Relaxed structures: Ni3Fe

In Ni3Fe, every Fe atom was replaced by Co or Pd. Each began in the structure of Ni3Fe, and the atoms and the lattice relaxed within its symmetry.

Ni3Fe (Pm-3m), spin-polarized, relaxed in HISS (our DFT code):
{"group": "Pm-3m", "cell": {"a": 3.554}, "sites": [["Fe", "1a", 0, 0, 0], ["Ni", "3c", 0, 0.5, 0.5]]}

Ni3Co (Pm-3m), spin-polarized, relaxed in LAK (VASP):
{"group": "Pm-3m", "cell": {"a": 3.552}, "sites": [["Co", "1a", 0, 0, 0], ["Ni", "3c", 0, 0.5, 0.5]]}

Ni3Pd (Pm-3m), spin-polarized, relaxed in HISS (our DFT code):
{"group": "Pm-3m", "cell": {"a": 3.732}, "sites": [["Ni", "3c", 0, 0.5, 0.5], ["Pd", "1a", 0, 0, 0]]}

Ni3Pd (Pm-3m), held on the lattice of Ni3Fe, spin-polarized, relaxed in r2SCAN (our DFT code):
{"group": "Pm-3m", "cell": {"a": 3.514}, "sites": [["Ni", "3c", 0, 0.5, 0.5], ["Pd", "1a", 0, 0, 0]]}

Ni3Pd (Pm-3m), held on the lattice of Ni3Fe, spin-polarized, relaxed in PBEsol (our DFT code):
{"group": "Pm-3m", "cell": {"a": 3.488}, "sites": [["Ni", "3c", 0, 0.5, 0.5], ["Pd", "1a", 0, 0, 0]]}

Ni3Pd (Pm-3m), held on the lattice of Ni3Fe, spin-polarized, relaxed in LAK (VASP):
{"group": "Pm-3m", "cell": {"a": 3.58}, "sites": [["Ni", "3c", 0, 0.5, 0.5], ["Pd", "1a", 0, 0, 0]]}

Ni3Pd (Pm-3m), held on the lattice of Ni3Fe, spin-polarized, relaxed in HISS (our DFT code):
{"group": "Pm-3m", "cell": {"a": 3.554}, "sites": [["Ni", "3c", 0, 0.5, 0.5], ["Pd", "1a", 0, 0, 0]]}

Ni3Pd (Pm-3m), held on the lattice of Ni3Fe, spin-polarized, relaxed in HSE06 (our DFT code):
{"group": "Pm-3m", "cell": {"a": 3.559}, "sites": [["Ni", "3c", 0, 0.5, 0.5], ["Pd", "1a", 0, 0, 0]]}
